Relaxed structures: Ti3V2CN4

In Ti3V2CN4, every Ti atom was replaced by Si, Zr, Nb or Hf. Each began in the structure of Ti3V2CN4, and the atoms and the lattice relaxed within its symmetry.

Zr3V2CN4 (R-3m), held on the lattice of Ti3V2CN4, relaxed in LDA (VASP):
{"group": "R-3m", "cell": {"a": 2.926, "c": 35.768}, "sites": [["C", "3b", 0, 0, 0.5], ["N", "6c", 0, 0, 0.1084], ["N", "6c", 0, 0, 0.2968], ["V", "6c", 0, 0, 0.1956], ["Zr", "3a", 0, 0, 0], ["Zr", "6c", 0, 0, 0.4055]]}
